Relaxed structures: InSiO3

In InSiO3, every In atom was replaced by Al, Ga or Tl. Each began in the structure of InSiO3, and the atoms and the lattice relaxed within its symmetry.

InSiO3 (P-31m), relaxed in PBEsol+D3(BJ) (VASP):
{"group": "P-31m", "cell": {"a": 5.193, "c": 5.716}, "sites": [["In", "2c", "1/3", "2/3", 0], ["O", "6k", 0, 0.3049, 0.207], ["Si", "2e", 0, 0, 0.298]]}

InSiO3 (P-31m), relaxed in MS-PBEl (VASP):
{"group": "P-31m", "cell": {"a": 5.24, "c": 5.805}, "sites": [["In", "2c", "1/3", "2/3", 0], ["O", "6k", 0, 0.3022, 0.2056], ["Si", "2e", 0, 0, 0.2979]]}

AlSiO3 (P-31m), relaxed in PBEsol+D3(BJ) (VASP):
{"group": "P-31m", "cell": {"a": 4.709, "c": 5.544}, "sites": [["Al", "2c", "1/3", "2/3", 0], ["O", "6k", 0, 0.3321, 0.1889], ["Si", "2e", 0, 0, 0.2925]]}

AlSiO3 (P-31m), relaxed in MS-PBEl (VASP):
{"group": "P-31m", "cell": {"a": 4.747, "c": 5.612}, "sites": [["Al", "2c", "1/3", "2/3", 0], ["O", "6k", 0, 0.33, 0.1874], ["Si", "2e", 0, 0, 0.2917]]}

GaSiO3 (P-31m), relaxed in PBEsol+D3(BJ) (VASP):
{"group": "P-31m", "cell": {"a": 4.844, "c": 5.608}, "sites": [["Ga", "2c", "1/3", "2/3", 0], ["O", "6k", 0, 0.325, 0.1963], ["Si", "2e", 0, 0, 0.2946]]}

GaSiO3 (P-31m), relaxed in MS-PBEl (VASP):
{"group": "P-31m", "cell": {"a": 4.882, "c": 5.704}, "sites": [["Ga", "2c", "1/3", "2/3", 0], ["O", "6k", 0, 0.3224, 0.1946], ["Si", "2e", 0, 0, 0.2942]]}

TlSiO3 (P-31m), relaxed in PBEsol (our DFT code):
{"group": "P-31m", "cell": {"a": 5.382, "c": 5.833}, "sites": [["O", "6k", 0, 0.2954, 0.2141], ["Si", "2e", 0, 0, 0.2969], ["Tl", "2c", "1/3", "2/3", 0]]}

TlSiO3 (P-31m), relaxed in r2SCAN (our DFT code):
{"group": "P-31m", "cell": {"a": 5.367, "c": 5.845}, "sites": [["O", "6k", 0, 0.2939, 0.2128], ["Si", "2e", 0, 0, 0.2988], ["Tl", "2c", "1/3", "2/3", 0]]}

TlSiO3 (P-31m), relaxed in PBEsol+D3(BJ) (VASP):
{"group": "P-31m", "cell": {"a": 5.357, "c": 5.781}, "sites": [["O", "6k", 0, 0.2969, 0.2156], ["Si", "2e", 0, 0, 0.2983], ["Tl", "2c", "1/3", "2/3", 0]]}

TlSiO3 (P-31m), relaxed in MS-PBEl (VASP):
{"group": "P-31m", "cell": {"a": 5.417, "c": 5.887}, "sites": [["O", "6k", 0, 0.2937, 0.2145], ["Si", "2e", 0, 0, 0.2983], ["Tl", "2c", "1/3", "2/3", 0]]}

AlSiO3 (P-31m), held on the lattice of InSiO3, relaxed in HSE06 (our DFT code):
{"group": "P-31m", "cell": {"a": 5.196, "c": 5.766}, "sites": [["Al", "2c", "1/3", "2/3", 0], ["O", "6k", 0, 0.3148, 0.1766], ["Si", "2e", 0, 0, 0.2764]]}

AlSiO3 (P-31m), held on the lattice of InSiO3, relaxed in PBEsol (our DFT code):
{"group": "P-31m", "cell": {"a": 5.209, "c": 5.762}, "sites": [["Al", "2c", "1/3", "2/3", 0], ["O", "6k", 0, 0.3164, 0.1771], ["Si", "2e", 0, 0, 0.2759]]}

AlSiO3 (P-31m), held on the lattice of InSiO3, relaxed in r2SCAN (our DFT code):
{"group": "P-31m", "cell": {"a": 5.198, "c": 5.769}, "sites": [["Al", "2c", "1/3", "2/3", 0], ["O", "6k", 0, 0.3152, 0.1767], ["Si", "2e", 0, 0, 0.277]]}

AlSiO3 (P-31m), held on the lattice of InSiO3, relaxed in PBEsol+D3(BJ) (VASP):
{"group": "P-31m", "cell": {"a": 5.193, "c": 5.716}, "sites": [["Al", "2c", "1/3", "2/3", 0], ["O", "6k", 0, 0.3173, 0.1781], ["Si", "2e", 0, 0, 0.2775]]}

AlSiO3 (P-31m), held on the lattice of InSiO3, relaxed in MS-PBEl (VASP):
{"group": "P-31m", "cell": {"a": 5.24, "c": 5.805}, "sites": [["Al", "2c", "1/3", "2/3", 0], ["O", "6k", 0, 0.3153, 0.1773], ["Si", "2e", 0, 0, 0.2765]]}
